Relaxed structures: Li4Na2HgPb

One point defect at a time was put into Li4Na2HgPb: Hg vacancy; Li-on-Hg antisite; Na-on-Pb antisite. The perfect cell has 32 atoms. Its lattice was held, and the atoms relaxed.

Li4Na2HgPb (P4/mmm), relaxed in r2SCAN (VASP):
{"group": "P4/mmm", "cell": {"a": 4.98, "c": 6.666}, "sites": [["Hg", "1b", 0, 0, 0.5], ["Li", "4i", 0, 0.5, 0.2427], ["Na", "1a", 0, 0, 0], ["Na", "1d", 0.5, 0.5, 0.5], ["Pb", "1c", 0.5, 0.5, 0]]}

A neutral Hg vacancy in Li4Na2HgPb (P4/mmm), 32-atom cell, relaxed in r2SCAN (VASP):
{"group": "I4/mmm", "cell": {"a": 9.959, "c": 13.332}, "sites": [["Hg", "2b", 0, 0, 0.5], ["Hg", "4c", 0, 0.5, 0], ["Li", "16n", 0, 0.2493, 0.3725], ["Li", "16n", 0, 0.2601, 0.1316], ["Na", "4d", 0, 0.5, 0.25], ["Na", "4e", 0, 0, 0.2488], ["Na", "8h", 0.2479, 0.2479, 0.5], ["Pb", "8f", 0.25, 0.25, 0.25]]}

A neutral Hg vacancy in Li4Na2HgPb (P4/mmm), 32-atom cell, relaxed in PBEsol (VASP):
{"group": "I4/mmm", "cell": {"a": 9.914, "c": 13.338}, "sites": [["Hg", "2b", 0, 0, 0.5], ["Hg", "4c", 0, 0.5, 0], ["Li", "16n", 0, 0.2489, 0.3723], ["Li", "16n", 0, 0.2609, 0.1313], ["Na", "4d", 0, 0.5, 0.25], ["Na", "4e", 0, 0, 0.2474], ["Na", "8h", 0.2474, 0.2474, 0.5], ["Pb", "8f", 0.25, 0.25, 0.25]]}

A neutral Li-on-Hg antisite in Li4Na2HgPb (P4/mmm), 32-atom cell, relaxed in r2SCAN (VASP):
{"group": "I4/mmm", "cell": {"a": 9.959, "c": 13.332}, "sites": [["Hg", "2b", 0, 0, 0.5], ["Hg", "4c", 0, 0.5, 0], ["Li", "2a", 0, 0, 0], ["Li", "16n", 0, 0.2496, 0.3727], ["Li", "16n", 0, 0.2626, 0.1328], ["Na", "4d", 0, 0.5, 0.25], ["Na", "4e", 0, 0, 0.2499], ["Na", "8h", 0.2495, 0.2495, 0.5], ["Pb", "8f", 0.25, 0.25, 0.25]]}

A neutral Li-on-Hg antisite in Li4Na2HgPb (P4/mmm), 32-atom cell, relaxed in PBEsol (VASP):
{"group": "I4/mmm", "cell": {"a": 9.914, "c": 13.338}, "sites": [["Hg", "2b", 0, 0, 0.5], ["Hg", "4c", 0, 0.5, 0], ["Li", "2a", 0, 0, 0], ["Li", "16n", 0, 0.2493, 0.3731], ["Li", "16n", 0, 0.2616, 0.1322], ["Na", "4d", 0, 0.5, 0.25], ["Na", "4e", 0, 0, 0.2501], ["Na", "8h", 0.2496, 0.2496, 0.5], ["Pb", "8f", 0.25, 0.25, 0.25]]}

A neutral Na-on-Pb antisite in Li4Na2HgPb (P4/mmm), 32-atom cell, relaxed in r2SCAN (VASP):
{"group": "I4/mmm", "cell": {"a": 9.959, "c": 13.332}, "sites": [["Hg", "8f", 0.25, 0.25, 0.25], ["Li", "16n", 0, 0.2492, 0.3772], ["Li", "16n", 0, 0.2656, 0.1348], ["Na", "2a", 0, 0, 0], ["Na", "4d", 0, 0.5, 0.25], ["Na", "4e", 0, 0, 0.2549], ["Na", "8h", 0.2479, 0.2479, 0.5], ["Pb", "2b", 0, 0, 0.5], ["Pb", "4c", 0, 0.5, 0]]}

A neutral Na-on-Pb antisite in Li4Na2HgPb (P4/mmm), 32-atom cell, relaxed in PBEsol (VASP):
{"group": "I4/mmm", "cell": {"a": 9.914, "c": 13.338}, "sites": [["Hg", "8f", 0.25, 0.25, 0.25], ["Li", "16n", 0, 0.2481, 0.3764], ["Li", "16n", 0, 0.2655, 0.1345], ["Na", "2a", 0, 0, 0], ["Na", "4d", 0, 0.5, 0.25], ["Na", "4e", 0, 0, 0.2525], ["Na", "8h", 0.2478, 0.2478, 0.5], ["Pb", "2b", 0, 0, 0.5], ["Pb", "4c", 0, 0.5, 0]]}
